Relaxed structures: YNbCoAu

In YNbCoAu at 6 GPa, every Au atom was replaced by Ni or Pd. Each began in the structure of YNbCoAu, and the atoms and the lattice relaxed at 6 GPa within its symmetry.

YNbCoNi (Amm2), at 6 GPa, relaxed in r2SCAN (VASP):
{"group": "Amm2", "cell": {"a": 3.965, "b": 3.145, "c": 10.153}, "sites": [["Co", "2a", 0, 0, 0.909], ["Nb", "2b", 0.5, 0, 0.3692], ["Ni", "2b", 0.5, 0, 0.0737], ["Y", "2a", 0, 0, 0.6481]]}

YNbCoNi (Amm2), at 6 GPa, relaxed in PBEsol (VASP):
{"group": "Amm2", "cell": {"a": 3.946, "b": 3.13, "c": 9.982}, "sites": [["Co", "2a", 0, 0, 0.9092], ["Nb", "2b", 0.5, 0, 0.3678], ["Ni", "2b", 0.5, 0, 0.0751], ["Y", "2a", 0, 0, 0.6479]]}

YNbCoPd (Amm2), at 6 GPa, relaxed in r2SCAN (VASP):
{"group": "Amm2", "cell": {"a": 4.033, "b": 3.213, "c": 10.579}, "sites": [["Co", "2a", 0, 0, 0.903], ["Nb", "2b", 0.5, 0, 0.3655], ["Pd", "2b", 0.5, 0, 0.076], ["Y", "2a", 0, 0, 0.6554]]}

YNbCoPd (Amm2), at 6 GPa, relaxed in PBEsol (VASP):
{"group": "Amm2", "cell": {"a": 4.048, "b": 3.173, "c": 10.362}, "sites": [["Co", "2a", 0, 0, 0.9041], ["Nb", "2b", 0.5, 0, 0.3641], ["Pd", "2b", 0.5, 0, 0.0772], ["Y", "2a", 0, 0, 0.6545]]}
